Crystal record: W3TiSe4Te4 (Pmm2)

This crystal was built from W3MoSe4Te4 (Pmm2; itself made from WSe2 by substitution) by replacing Mo by Ti.

How was it computed?
GPAW relaxed the cell in PBE+D3(BJ), with GPAW's PBE PAW data sets, plane waves to 550 eV, Gaussian smearing of 0.1 eV, D3(BJ) dispersion.

Computing times, on virtual CPUs of a shared server
Method | k-points | One run
PBE+D3(BJ) (GPAW) | 9×2×5 | 2.3 min on 6 CPUs
One run is the wall time to compute the 12-atom cell from scratch, at fixed geometry with those k-points, plus any analysis of its bands, orbitals and charges, which differs between methods.

The density of states is a broadened average over interpolated bands, and can be 20% or more from the value at the Fermi level itself.

What does the calculation predict?
Formation energy (eV/atom): PBE+D3(BJ) gives −0.412
Volume per atom (Å³): PBE+D3(BJ) gives 22.29
Density of states within 0.4 eV of E_F (states/eV per atom): PBE+D3(BJ) gives 0.34

It has no band gap in PBE+D3(BJ), and the states at the Fermi level are mainly W d and Ti d.

Where are the atoms?
The crystal is orthorhombic (Pmm2). Its primitive cell in JSON:
{"lattice_angstrom": [[0.0, 0.0, -3.4192], [0.0, 13.1223, 0.0], [5.9629, 0.0, 0.0]], "species": ["Se", "Se", "Se", "Se", "Ti", "Te", "Te", "Te", "Te", "W", "W", "W"], "fractional": [[0.5, 0.1296, 0.1619], [0.5, 0.8704, 0.1619], [0.0, 0.627, 0.3403], [0.0, 0.373, 0.3403], [0.0, 0.0, 0.2958], [0.5, 0.6377, 0.8446], [0.5, 0.3623, 0.8446], [0.0, 0.1346, 0.6571], [0.0, 0.8654, 0.6571], [0.5, 0.5, 0.1881], [0.5, 0.0, 0.8463], [0.0, 0.5, 0.6621]]}